Orthorhombic PbZnS2 from first principles

PbZnS2 was derived from HgZnS2 (Pmn21) by replacing Hg by Pb.

Our DFT code relaxed the cell in r2SCAN, with our DFT code's soft PAW datasets, plane waves to 500 eV, Gaussian smearing of 0.02 eV. That geometry also served for the hybrid HSE06 (our DFT code). A copy was also relaxed with PBEsol (our DFT code) and the machine-learned potential PET-OMAD-S.

Computing times, on virtual CPUs of a shared AMD EPYC server
Method | k-points | One run
r2SCAN (our DFT code) | 7×3×5 | 44 s on 1 CPU
PBEsol (our DFT code) | 7×3×5 | 19 s on 1 CPU
SCAN (VASP) | 7×3×5 | not given
TPSSh (VASP) | 4×2×3 | not given
HSE06 (our DFT code) | 4×2×3 | 59 s on 1 CPU
HSE06+BSE (VASP) | 9×5×7 | not given
PET-OMAD-S | n/a | under 1 s on 1 CPU
One run is the wall time to compute the 8-atom cell from scratch, at fixed geometry with those k-points, plus any analysis of its bands, orbitals and charges, which differs between methods. The time of a method with +BSE in its name includes its semilocal bands and screening, but not the run whose gap it borrows.

The cell's proportions changed by 47% as it relaxed. Spin-orbit coupling is left out of the properties listed below, though the crystal holds Pb. The formation energy's elemental references include the S8 molecule.

Property | Method and value
Band gap (eV) | r2SCAN gives 1.87, HSE06 gives 2.29, PBEsol gives 1.13
Formation energy (eV/atom) | r2SCAN gives −0.769, PBEsol gives −0.602, PET-OMAD-S gives −0.605
Volume per atom (Å³) | r2SCAN gives 25.29, PBEsol gives 23.89, PET-OMAD-S gives 23.88
Mean static permittivity | PBEsol gives 13.8
Harmonic-mean electron mass (m_e) | r2SCAN gives 0.490, PBEsol gives 0.411
Harmonic-mean hole mass (m_e) | r2SCAN gives 0.90, PBEsol gives 0.79
Long-wavelength refractive index | PBEsol gives 2.83
Highest TO phonon at Γ (cm⁻¹) | r2SCAN gives 335, PBEsol gives 335, PET-OMAD-S gives 335

In r2SCAN the gap is indirect; the valence edge is mainly S p. Excitons were added by the Bethe-Salpeter equation (HSE06+BSE, in VASP), on r2SCAN bands moved rigidly to the gap of HSE06. The equation's k-mesh and limited bands can put its refractive index 5% off, or 10% near the absorption edge. HSE06's gap is often 1 to 3 eV too narrow in a wide-gap crystal, and about 1 eV in a thin film, which puts the excitons too low by as much, and an index up to 15% too high. In HSE06+BSE, the mean refractive index at 589 nm is 2.99.

At 0 K, r2SCAN finds a vibration that is very soft or unstable.

The crystal is orthorhombic, Pmn21 (No. 31), with a = 3.942 Å, b = 10.179 Å, c = 5.042 Å. Its sites are S 2a (0, 0.4079, 0.246), 2a (0, 0.8092, 0.187); Zn 2a (0, 0.5998, 0.000); Pb 2a (0, 0.1571, 0.048). Zn has 4 S at 2.31 to 2.35 Å; Pb has 3 S at 2.71 to 2.74 Å.